Relaxed structures: In4AlN3P2

In In4AlN3P2, every P atom was replaced by As or Sb. Each began in the structure of In4AlN3P2, and the atoms and the lattice relaxed within its symmetry.

In4AlN3P2 (Cm), relaxed in PBEsol:
{"group": "Cm", "cell": {"a": 12.219, "b": 3.67, "c": 9.179, "beta": 121.26}, "sites": [["Al", "2a", 0.2034, 0, 0.8307], ["In", "2a", 0.1084, 0.5, 0.3733], ["In", "2a", 0.2643, 0.5, 0.1529], ["In", "2a", 0.4447, 0, 0.6481], ["In", "2a", 0.4783, 0.5, 0.9851], ["N", "2a", 0.0363, 0, 0.7915], ["N", "2a", 0.075, 0.5, 0.1187], ["N", "2a", 0.2761, 0.5, 0.9217], ["P", "2a", 0.2189, 0, 0.5829], ["P", "2a", 0.3946, 0, 0.345]]}

In4AlN3P2 (Cm), relaxed in HSE06:
{"group": "Cm", "cell": {"a": 12.222, "b": 3.678, "c": 9.18, "beta": 121.27}, "sites": [["Al", "2a", 0.203, 0, 0.8298], ["In", "2a", 0.1082, 0.5, 0.3738], ["In", "2a", 0.2641, 0.5, 0.1529], ["In", "2a", 0.445, 0, 0.6481], ["In", "2a", 0.4787, 0.5, 0.9855], ["N", "2a", 0.0364, 0, 0.7911], ["N", "2a", 0.0749, 0.5, 0.119], ["N", "2a", 0.2767, 0.5, 0.9229], ["P", "2a", 0.2191, 0, 0.5827], ["P", "2a", 0.3939, 0, 0.3442]]}

In4AlN3As2 (Cm), relaxed in PBEsol:
{"group": "Cm", "cell": {"a": 12.37, "b": 3.685, "c": 9.394, "beta": 120.97}, "sites": [["Al", "2a", 0.2041, 0, 0.8363], ["As", "2a", 0.2186, 0, 0.5832], ["As", "2a", 0.3951, 0, 0.3483], ["In", "2a", 0.1076, 0.5, 0.362], ["In", "2a", 0.2594, 0.5, 0.1454], ["In", "2a", 0.4509, 0, 0.658], ["In", "2a", 0.4767, 0.5, 0.9838], ["N", "2a", 0.0392, 0, 0.7979], ["N", "2a", 0.0723, 0.5, 0.1127], ["N", "2a", 0.2761, 0.5, 0.9224]]}

In4AlN3As2 (Cm), relaxed in HSE06:
{"group": "Cm", "cell": {"a": 12.37, "b": 3.718, "c": 9.36, "beta": 121.34}, "sites": [["Al", "2a", 0.2961, 0.5, 0.1646], ["As", "2a", 0.1062, 0.5, 0.6539], ["As", "2a", 0.2805, 0.5, 0.4167], ["In", "2a", 0.0232, 0, 0.0159], ["In", "2a", 0.0483, 0.5, 0.3423], ["In", "2a", 0.241, 0, 0.854], ["In", "2a", 0.392, 0, 0.6358], ["N", "2a", 0.2237, 0, 0.0767], ["N", "2a", 0.4285, 0, 0.8875], ["N", "2a", 0.4605, 0.5, 0.2025]]}

In4AlN3Sb2 (Cm), relaxed in r2SCAN:
{"group": "Cm", "cell": {"a": 11.597, "b": 3.339, "c": 11.542, "beta": 112.27}, "sites": [["Al", "2a", 0.2121, 0, 0.8544], ["In", "2a", 0.1125, 0.5, 0.2998], ["In", "2a", 0.2666, 0.5, 0.1152], ["In", "2a", 0.4555, 0, 0.699], ["In", "2a", 0.4868, 0.5, 0.9813], ["N", "2a", 0.0417, 0, 0.821], ["N", "2a", 0.0742, 0.5, 0.0943], ["N", "2a", 0.2849, 0.5, 0.9341], ["Sb", "2a", 0.193, 0, 0.6093], ["Sb", "2a", 0.3727, 0, 0.3417]]}

In4AlN3Sb2 (Cm), relaxed in PBEsol:
{"group": "Cm", "cell": {"a": 11.483, "b": 3.321, "c": 11.237, "beta": 112.52}, "sites": [["Al", "2a", 0.2886, 0.5, 0.1484], ["In", "2a", 0.0119, 0, 0.0189], ["In", "2a", 0.0471, 0.5, 0.3129], ["In", "2a", 0.2289, 0, 0.8798], ["In", "2a", 0.3864, 0, 0.6911], ["N", "2a", 0.2149, 0, 0.0678], ["N", "2a", 0.4238, 0, 0.9011], ["N", "2a", 0.4616, 0.5, 0.1856], ["Sb", "2a", 0.1239, 0.5, 0.6434], ["Sb", "2a", 0.3129, 0.5, 0.401]]}

In4AlN3Sb2 (Cm), relaxed in HSE06:
{"group": "Cm", "cell": {"a": 11.561, "b": 3.334, "c": 11.484, "beta": 112.48}, "sites": [["Al", "2a", 0.2115, 0, 0.8539], ["In", "2a", 0.1136, 0.5, 0.3008], ["In", "2a", 0.2668, 0.5, 0.1156], ["In", "2a", 0.455, 0, 0.6981], ["In", "2a", 0.487, 0.5, 0.9815], ["N", "2a", 0.0406, 0, 0.8202], ["N", "2a", 0.0746, 0.5, 0.0944], ["N", "2a", 0.2853, 0.5, 0.9348], ["Sb", "2a", 0.1912, 0, 0.607], ["Sb", "2a", 0.3743, 0, 0.3438]]}

In4AlN3As2 (Cm), held on the lattice of In4AlN3P2, relaxed in r2SCAN:
{"group": "Cm", "cell": {"a": 12.259, "b": 3.685, "c": 9.2, "beta": 121.3}, "sites": [["Al", "2a", 0.2951, 0.5, 0.1641], ["As", "2a", 0.106, 0.5, 0.6543], ["As", "2a", 0.2784, 0.5, 0.4147], ["In", "2a", 0.0256, 0, 0.0175], ["In", "2a", 0.0464, 0.5, 0.3418], ["In", "2a", 0.2426, 0, 0.8544], ["In", "2a", 0.3911, 0, 0.6342], ["N", "2a", 0.2254, 0, 0.079], ["N", "2a", 0.4303, 0, 0.8891], ["N", "2a", 0.4591, 0.5, 0.2008]]}

In4AlN3As2 (Cm), held on the lattice of In4AlN3P2, relaxed in PBEsol:
{"group": "Cm", "cell": {"a": 12.219, "b": 3.67, "c": 9.179, "beta": 121.26}, "sites": [["Al", "2a", 0.2053, 0, 0.8372], ["As", "2a", 0.221, 0, 0.5849], ["As", "2a", 0.3948, 0, 0.3469], ["In", "2a", 0.109, 0.5, 0.3643], ["In", "2a", 0.2574, 0.5, 0.1452], ["In", "2a", 0.4538, 0, 0.6592], ["In", "2a", 0.4742, 0.5, 0.9824], ["N", "2a", 0.0403, 0, 0.7997], ["N", "2a", 0.0696, 0.5, 0.11], ["N", "2a", 0.2746, 0.5, 0.9203]]}

In4AlN3As2 (Cm), held on the lattice of In4AlN3P2, relaxed in HSE06:
{"group": "Cm", "cell": {"a": 12.222, "b": 3.678, "c": 9.18, "beta": 121.27}, "sites": [["Al", "2a", 0.2952, 0.5, 0.164], ["As", "2a", 0.1061, 0.5, 0.6544], ["As", "2a", 0.2788, 0.5, 0.4153], ["In", "2a", 0.0253, 0, 0.0172], ["In", "2a", 0.0463, 0.5, 0.3417], ["In", "2a", 0.2426, 0, 0.8544], ["In", "2a", 0.3911, 0, 0.6346], ["N", "2a", 0.2247, 0, 0.0781], ["N", "2a", 0.4303, 0, 0.8892], ["N", "2a", 0.4597, 0.5, 0.2011]]}
